Relaxed structures: YPd4Au3

In YPd4Au3, one Pd atom in 16 (site 1 of 2) was replaced by Fe, Ag or Cd. All runs used one cell of 32 atoms, in which the atoms and the lattice relaxed.

YPd4Au3 (Pmma), relaxed in PBEsol:
{"group": "Pmma", "cell": {"a": 9.237, "b": 5.944, "c": 4.841}, "sites": [["Au", "2b", 0, 0.5, 0], ["Au", "2e", 0.25, 0, 0.609], ["Au", "2f", 0.25, 0.5, 0.6465], ["Pd", "4h", 0, 0.2562, 0.5], ["Pd", "4k", 0.25, 0.2615, 0.1427], ["Y", "2a", 0, 0, 0]]}

Fe substituting for Pd (site 1 of 2) in YPd4Au3 (Pmma), 1 in 16, spin-polarized, relaxed in PBEsol:
32
Lattice="0.0045 5.9099 4.8762 0.0045 -5.9099 4.8762 9.2094 0 0.0085" pbc="T T T"
Au 2.367 0.029 1.885
Pd 0.002 -1.49 2.438
Pd 4.607 -1.493 2.442
Pd 0.002 1.494 2.438
Fe 4.607 1.707 2.442
Au 6.847 0.029 2.999
Au 6.909 -2.952 3.179
Au 6.907 2.947 3.185
Pd 2.302 -1.55 4.148
Pd 2.356 1.539 4.141
Pd 2.299 -4.372 4.157
Pd 2.311 4.349 4.161
Au 4.596 -2.993 4.891
Au 9.203 -2.963 4.884
Y 4.605 -0.036 4.924
Y 9.205 -0.005 4.885
Au 0.015 2.947 4.876
Au 4.622 2.917 4.869
Y 0.013 5.904 4.876
Pd 6.862 -4.371 5.619
Pd 6.907 -1.561 5.6
Pd 6.919 1.538 5.604
Pd 6.916 4.36 5.612
Au 2.311 -2.963 6.576
Au 2.309 2.958 6.581
Au 2.298 -0.002 6.777
Pd 0.007 -1.532 7.314
Pd 4.611 -1.528 7.319
Pd 0.007 1.52 7.314
Pd 4.611 1.525 7.319
Au 6.925 -0.002 7.86
Y 4.617 -0.036 9.713

Fe substituting for Pd (site 1 of 2) in YPd4Au3 (Pmma), 1 in 16, spin-polarized, relaxed in r2SCAN:
32
Lattice="0.0142 5.9947 4.9248 0.0142 -5.9947 4.9248 9.2708 0 0.0269" pbc="T T T"
Au 2.382 0.028 1.919
Pd 0.007 -1.509 2.462
Pd 4.643 -1.502 2.476
Pd 0.007 1.512 2.462
Fe 4.643 1.712 2.476
Au 6.903 0.028 3.032
Au 6.958 -2.997 3.22
Au 6.966 3.003 3.231
Pd 2.319 -4.434 4.217
Pd 2.325 -1.571 4.197
Pd 2.4 1.569 4.181
Pd 2.336 4.405 4.218
Au 4.629 -3.037 4.943
Au 0.03 2.985 4.926
Au 4.67 2.958 4.934
Y 0.016 5.988 4.924
Au 9.269 -3.01 4.95
Y 4.647 -0.045 5
Y 9.283 -0.007 4.953
Pd 6.899 -4.425 5.695
Pd 6.964 -1.589 5.659
Pd 6.981 1.561 5.659
Pd 6.974 4.423 5.68
Au 2.333 -2.992 6.646
Au 2.341 2.998 6.657
Au 2.325 0 6.878
Pd 0.021 -1.552 7.387
Pd 4.657 -1.551 7.401
Pd 0.021 1.542 7.387
Pd 4.657 1.549 7.401
Au 6.988 0 7.923
Y 4.667 -0.045 9.801

Ag substituting for Pd (site 1 of 2) in YPd4Au3 (Pmma), 1 in 16, relaxed in PBEsol:
32
Lattice="0.0025 5.919 4.875 0.0025 -5.919 4.875 9.2529 0 0.0047" pbc="T T T"
Au 2.312 0 1.88
Pd 0.001 -1.515 2.438
Pd 4.628 -1.478 2.44
Pd 0.001 1.508 2.438
Ag 4.628 1.568 2.44
Au 6.943 0 3
Au 6.941 -2.959 3.167
Au 6.964 2.977 3.181
Pd 2.312 -4.366 4.169
Pd 2.318 -1.542 4.155
Pd 2.322 1.531 4.165
Pd 2.318 4.348 4.162
Au 4.625 -2.967 4.854
Au 9.25 -2.962 4.876
Y 0.004 -0.005 4.881
Y 4.635 -0.026 4.938
Au 0.008 2.957 4.879
Au 4.633 2.952 4.901
Pd 6.936 -4.388 5.589
Pd 6.94 -1.571 5.593
Pd 6.946 1.553 5.586
Pd 6.94 4.377 5.6
Au 2.294 -2.941 6.574
Au 2.316 2.96 6.588
Au 2.312 0.004 6.787
Pd 0.004 -1.516 7.313
Pd 4.63 -1.521 7.315
Pd 0.004 1.519 7.313
Pd 4.63 1.53 7.315
Au 6.948 0.004 7.842
Y 4.626 -0.026 9.692
Y 9.257 -0.005 9.749

Ag substituting for Pd (site 1 of 2) in YPd4Au3 (Pmma), 1 in 16, relaxed in r2SCAN:
32
Lattice="0.0031 6.0024 4.9147 0.0031 -6.0024 4.9147 9.3228 0 0.0058" pbc="T T T"
Au 2.33 0.001 1.915
Pd 0.002 -1.533 2.457
Pd 4.663 -1.486 2.46
Pd 0.002 1.525 2.457
Ag 4.663 1.598 2.46
Au 6.996 0.001 3.006
Au 6.994 -3.001 3.18
Au 7.021 3.022 3.198
Pd 2.33 -4.425 4.219
Pd 2.337 -1.563 4.202
Pd 2.343 1.55 4.214
Pd 2.336 4.403 4.209
Au 4.66 -3.012 4.891
Au 9.319 -3.004 4.916
Y 0.005 -0.005 4.922
Au 0.009 2.998 4.919
Au 4.669 2.991 4.944
Y 4.673 -0.032 4.988
Pd 6.986 -4.452 5.621
Pd 6.993 -1.6 5.626
Pd 6.999 1.578 5.616
Pd 6.992 4.44 5.634
Au 2.308 -2.98 6.638
Au 2.335 3.002 6.655
Au 2.33 0.005 6.869
Pd 0.005 -1.534 7.372
Pd 4.666 -1.546 7.375
Pd 0.005 1.539 7.372
Pd 4.666 1.551 7.375
Au 7.002 0.005 7.881
Y 4.659 -0.032 9.761
Y 9.327 -0.005 9.828

Cd substituting for Pd (site 1 of 2) in YPd4Au3 (Pmma), 1 in 16, relaxed in PBEsol:
32
Lattice="0.0101 5.9023 4.9107 0.0101 -5.9023 4.9107 9.2573 0 0.0192" pbc="T T T"
Au 2.31 -0.003 1.866
Pd 0.005 -1.512 2.455
Pd 4.634 -1.437 2.465
Pd 0.005 1.5 2.455
Cd 4.634 1.605 2.465
Au 6.958 -0.003 3.064
Au 6.949 -2.95 3.213
Au 6.992 2.986 3.243
Pd 2.314 -4.354 4.192
Pd 2.325 -1.534 4.163
Pd 2.344 1.516 4.179
Pd 2.326 4.319 4.178
Au 4.628 -2.968 4.879
Au 9.254 -2.958 4.922
Y 0.016 -0.009 4.921
Au 0.023 2.944 4.919
Y 4.649 -0.051 5.032
Au 4.65 2.934 4.961
Pd 6.963 1.549 5.649
Pd 6.934 -4.386 5.662
Pd 6.952 -1.583 5.662
Pd 6.952 4.368 5.677
Au 2.285 -2.916 6.597
Au 2.328 2.953 6.627
Au 2.319 0.012 6.845
Pd 0.015 -1.512 7.366
Pd 4.644 -1.523 7.376
Pd 0.015 1.519 7.366
Pd 4.644 1.543 7.376
Au 6.969 0.012 7.906
Y 4.638 -0.051 9.719
Y 9.272 -0.009 9.83

Cd substituting for Pd (site 1 of 2) in YPd4Au3 (Pmma), 1 in 16, relaxed in r2SCAN:
32
Lattice="0.0116 5.9788 4.9589 0.0116 -5.9788 4.9589 9.3223 0 0.022" pbc="T T T"
Au 2.327 0 1.898
Pd 0.006 -1.528 2.479
Pd 4.667 -1.437 2.49
Pd 0.006 1.515 2.479
Cd 4.667 1.637 2.49
Au 7.007 0 3.083
Au 6.998 -2.988 3.239
Au 7.047 3.03 3.274
Pd 2.33 -4.41 4.247
Pd 2.344 -1.553 4.209
Pd 2.369 1.532 4.227
Pd 2.343 4.368 4.229
Au 4.661 -3.012 4.925
Au 9.319 -2.998 4.971
Y 0.02 -0.01 4.97
Au 0.027 2.981 4.968
Au 4.685 2.967 5.014
Y 4.685 -0.058 5.093
Pd 6.977 -4.447 5.713
Pd 7.002 -1.61 5.711
Pd 7.015 1.569 5.693
Pd 7.001 4.426 5.731
Au 2.298 -2.948 6.666
Au 2.347 2.991 6.701
Au 2.337 0.013 6.939
Pd 0.017 -1.527 7.438
Pd 4.679 -1.548 7.449
Pd 0.017 1.538 7.438
Pd 4.679 1.563 7.449
Au 7.02 0.013 7.96
Y 4.672 -0.058 9.805
Y 9.337 -0.01 9.929
